Relaxed structures: Pt2NiTe3

The outermost plane of Te on both faces of a (100) film of Pt2NiTe3 was replaced by S or Se. The film has 12 atoms in its cell. They relaxed, at the in-plane lattice that an earlier step gave it.

A (100) film of Pt2NiTe3, about 8 Å thick (on the ordered crystal's own axes), relaxed in PBEsol (VASP):
12
Lattice="3.9345 0 0 0 7.8866 0 0 0 19.2547" pbc="T T F"
Te 0 5.369 6.616
Te 1.967 0.862 7.019
Pt 1.967 3.723 7.064
Ni 0 2.311 7.23
Pt 1.967 0.14 9.52
Te 0 6.32 9.506
Pt 0 1.935 9.735
Te 1.967 3.642 9.749
Ni 1.967 7.65 12.025
Te 0 1.213 12.236
Pt 0 6.238 12.19
Te 1.967 4.593 12.638

A (100) film of Pt2NiTe3, about 8 Å thick (on the ordered crystal's own axes), with S for the outermost Te, relaxed in PBEsol (VASP):
12
Lattice="3.9345 0 0 0 7.8866 0 0 0 19.0205" pbc="T T F"
S 0 5.239 6.761
Te 1.967 1.26 6.918
Pt 1.967 4.123 7.153
Ni 0 2.637 7.289
Te 0 6.37 9.173
Pt 1.967 0.157 9.289
Pt 0 1.918 9.732
Te 1.967 3.592 9.848
Ni 1.967 7.325 11.732
Pt 0 5.838 11.868
Te 0 0.815 12.103
S 1.967 4.723 12.259

A (100) film of Pt2NiTe3, about 8 Å thick (on the ordered crystal's own axes), with Se for the outermost Te, relaxed in PBEsol (VASP):
12
Lattice="3.9345 0 0 0 7.8866 0 0 0 19.0205" pbc="T T F"
Se 0 5.315 6.661
Te 1.967 1.03 6.909
Pt 1.967 3.88 7.037
Ni 0 2.448 7.185
Te 0 6.319 9.309
Pt 1.967 0.14 9.359
Pt 0 1.935 9.661
Te 1.967 3.643 9.711
Ni 1.967 7.514 11.835
Pt 0 6.082 11.983
Te 0 1.045 12.112
Se 1.967 4.646 12.359
